Relaxed structures: AuInGeSe2S2

A uniaxial stress strained AuInGeSe2S2 along [100]. Positive strain is tensile. Indices refer to the conventional cell of the ordered crystal (C2). On the tetragonal axes of the simpler crystal in which S and Se aren't told apart, [100] is of the type <110>. The atoms and the rest of the lattice relaxed, so that the only stress is the imposed one.

AuInGeSe2S2 (C2), relaxed in HSE06 (VASP):
{"group": "C2", "cell": {"a": 7.897, "b": 10.9, "c": 5.594, "beta": 133.85}, "sites": [["Au", "2a", 0, 0.9903, 0], ["Ge", "2a", 0, 0.4981, 0], ["In", "2b", 0, 0.254, 0.5], ["S", "4c", 0.2387, 0.3745, 0.0264], ["Se", "4c", 0.2042, 0.6293, 0.4661]]}

AuInGeSe2S2 (C2), relaxed in PBEsol (VASP):
{"group": "C2", "cell": {"a": 7.766, "b": 10.815, "c": 5.509, "beta": 134.23}, "sites": [["Au", "2a", 0, 0.9865, 0], ["Ge", "2a", 0, 0.4991, 0], ["In", "2b", 0, 0.2549, 0.5], ["S", "4c", 0.2474, 0.8721, 0.9526], ["Se", "4c", 0.1998, 0.6327, 0.4758]]}

AuInGeSe2S2 (C2), relaxed in r2SCAN (VASP):
{"group": "C2", "cell": {"a": 7.883, "b": 10.918, "c": 5.594, "beta": 134.2}, "sites": [["Au", "2a", 0, 0.9787, 0], ["Ge", "2a", 0, 0.502, 0], ["In", "2b", 0, 0.2563, 0.5], ["S", "4c", 0.2422, 0.3753, 0.0347], ["Se", "4c", 0.2059, 0.6312, 0.4719]]}

AuInGeSe2S2 (C2), -1.6% uniaxial strain along [100], relaxed in HSE06 (VASP):
{"group": "C2", "cell": {"a": 7.771, "b": 11.0, "c": 5.557, "beta": 133.57}, "sites": [["Au", "2a", 0, 0.9909, 0], ["Ge", "2a", 0, 0.4986, 0], ["In", "2b", 0, 0.2551, 0.5], ["S", "4c", 0.2404, 0.3739, 0.0284], ["Se", "4c", 0.2023, 0.6288, 0.4657]]}

AuInGeSe2S2 (C2), -1.6% uniaxial strain along [100], relaxed in PBEsol (VASP):
{"group": "C2", "cell": {"a": 7.642, "b": 10.923, "c": 5.477, "beta": 133.98}, "sites": [["Au", "2a", 0, 0.988, 0], ["Ge", "2a", 0, 0.4993, 0], ["In", "2b", 0, 0.2562, 0.5], ["S", "4c", 0.246, 0.8713, 0.9506], ["Se", "4c", 0.1981, 0.6319, 0.4751]]}

AuInGeSe2S2 (C2), -1.6% uniaxial strain along [100], relaxed in r2SCAN (VASP):
{"group": "C2", "cell": {"a": 7.756, "b": 11.024, "c": 5.559, "beta": 133.95}, "sites": [["Au", "2a", 0, 0.9805, 0], ["Ge", "2a", 0, 0.502, 0], ["In", "2b", 0, 0.2575, 0.5], ["S", "4c", 0.2437, 0.3746, 0.037], ["Se", "4c", 0.2041, 0.6304, 0.4713]]}

AuInGeSe2S2 (C2), -0.8% uniaxial strain along [100], relaxed in HSE06 (VASP):
{"group": "C2", "cell": {"a": 7.834, "b": 10.948, "c": 5.574, "beta": 133.71}, "sites": [["Au", "2b", 0, 0.9902, 0.5], ["Ge", "2b", 0, 0.4985, 0.5], ["In", "2a", 0, 0.2546, 0], ["S", "4c", 0.2395, 0.3743, 0.5275], ["Se", "4c", 0.2033, 0.6291, 0.966]]}

AuInGeSe2S2 (C2), -0.8% uniaxial strain along [100], relaxed in PBEsol (VASP):
{"group": "C2", "cell": {"a": 7.704, "b": 10.87, "c": 5.492, "beta": 134.1}, "sites": [["Au", "2a", 0, 0.9871, 0], ["Ge", "2a", 0, 0.4993, 0], ["In", "2b", 0, 0.2555, 0.5], ["S", "4c", 0.2467, 0.8717, 0.9516], ["Se", "4c", 0.199, 0.6323, 0.4756]]}

AuInGeSe2S2 (C2), -0.8% uniaxial strain along [100], relaxed in r2SCAN (VASP):
{"group": "C2", "cell": {"a": 7.819, "b": 10.974, "c": 5.576, "beta": 134.08}, "sites": [["Au", "2a", 0, 0.9793, 0], ["Ge", "2a", 0, 0.5022, 0], ["In", "2b", 0, 0.2569, 0.5], ["S", "4c", 0.2428, 0.375, 0.0358], ["Se", "4c", 0.2051, 0.6308, 0.4718]]}

AuInGeSe2S2 (C2), +0.8% uniaxial strain along [100], relaxed in HSE06 (VASP):
{"group": "C2", "cell": {"a": 7.961, "b": 10.85, "c": 5.615, "beta": 133.99}, "sites": [["Au", "2a", 0, 0.9911, 0], ["Ge", "2a", 0, 0.4976, 0], ["In", "2b", 0, 0.2534, 0.5], ["S", "4c", 0.2379, 0.3746, 0.0252], ["Se", "4c", 0.205, 0.6294, 0.4658]]}

AuInGeSe2S2 (C2), +0.8% uniaxial strain along [100], relaxed in PBEsol (VASP):
{"group": "C2", "cell": {"a": 7.828, "b": 10.762, "c": 5.526, "beta": 134.36}, "sites": [["Au", "2a", 0, 0.986, 0], ["Ge", "2a", 0, 0.499, 0], ["In", "2b", 0, 0.2542, 0.5], ["S", "4c", 0.2481, 0.8723, 0.9538], ["Se", "4c", 0.2008, 0.633, 0.4761]]}

AuInGeSe2S2 (C2), +0.8% uniaxial strain along [100], relaxed in r2SCAN (VASP):
{"group": "C2", "cell": {"a": 7.945, "b": 10.86, "c": 5.613, "beta": 134.32}, "sites": [["Au", "2b", 0, 0.9795, 0.5], ["Ge", "2b", 0, 0.5014, 0.5], ["In", "2a", 0, 0.2556, 0], ["S", "4c", 0.2416, 0.3754, 0.5335], ["Se", "4c", 0.2064, 0.6313, 0.9717]]}

AuInGeSe2S2 (C2), +1.6% uniaxial strain along [100], relaxed in HSE06 (VASP):
{"group": "C2", "cell": {"a": 8.024, "b": 10.793, "c": 5.635, "beta": 134.13}, "sites": [["Au", "2b", 0, 0.9928, 0.5], ["Ge", "2b", 0, 0.4967, 0.5], ["In", "2a", 0, 0.2526, 0], ["S", "4c", 0.2371, 0.3746, 0.5241], ["Se", "4c", 0.2056, 0.6294, 0.9652]]}

AuInGeSe2S2 (C2), +1.6% uniaxial strain along [100], relaxed in PBEsol (VASP):
{"group": "C2", "cell": {"a": 7.89, "b": 10.705, "c": 5.546, "beta": 134.49}, "sites": [["Au", "2a", 0, 0.9859, 0], ["Ge", "2a", 0, 0.4987, 0], ["In", "2b", 0, 0.2537, 0.5], ["S", "4c", 0.2489, 0.8726, 0.955], ["Se", "4c", 0.2017, 0.6333, 0.4761]]}

AuInGeSe2S2 (C2), +1.6% uniaxial strain along [100], relaxed in r2SCAN (VASP):
{"group": "C2", "cell": {"a": 8.008, "b": 10.793, "c": 5.632, "beta": 134.42}, "sites": [["Au", "2a", 0, 0.9828, 0], ["Ge", "2a", 0, 0.4999, 0], ["In", "2b", 0, 0.2545, 0.5], ["S", "4c", 0.2412, 0.3752, 0.032], ["Se", "4c", 0.2065, 0.6312, 0.4706]]}

AuInGeSe2S2 (C2), +1.6% uniaxial strain along [100], other dimensions held, relaxed in HSE06 (VASP):
{"group": "C2", "cell": {"a": 8.024, "b": 10.899, "c": 5.637, "beta": 134.31}, "sites": [["Au", "2a", 0, 0.992, 0], ["Ge", "2a", 0, 0.4967, 0], ["In", "2b", 0, 0.2529, 0.5], ["S", "4c", 0.2367, 0.3754, 0.0234], ["Se", "4c", 0.2066, 0.6288, 0.4654]]}

AuInGeSe2S2 (C2), +1.6% uniaxial strain along [100], other dimensions held, relaxed in PBEsol (VASP):
{"group": "C2", "cell": {"a": 7.89, "b": 10.816, "c": 5.551, "beta": 134.69}, "sites": [["Au", "2b", 0, 0.985, 0.5], ["Ge", "2b", 0, 0.4988, 0.5], ["In", "2a", 0, 0.254, 0], ["S", "4c", 0.2492, 0.8734, 0.4557], ["Se", "4c", 0.2029, 0.6327, 0.9763]]}

AuInGeSe2S2 (C2), +1.6% uniaxial strain along [100], other dimensions held, relaxed in r2SCAN (VASP):
{"group": "C2", "cell": {"a": 8.008, "b": 10.917, "c": 5.637, "beta": 134.65}, "sites": [["Au", "2a", 0, 0.9786, 0], ["Ge", "2a", 0, 0.5012, 0], ["In", "2b", 0, 0.2553, 0.5], ["S", "4c", 0.2406, 0.3764, 0.0317], ["Se", "4c", 0.2085, 0.631, 0.4719]]}
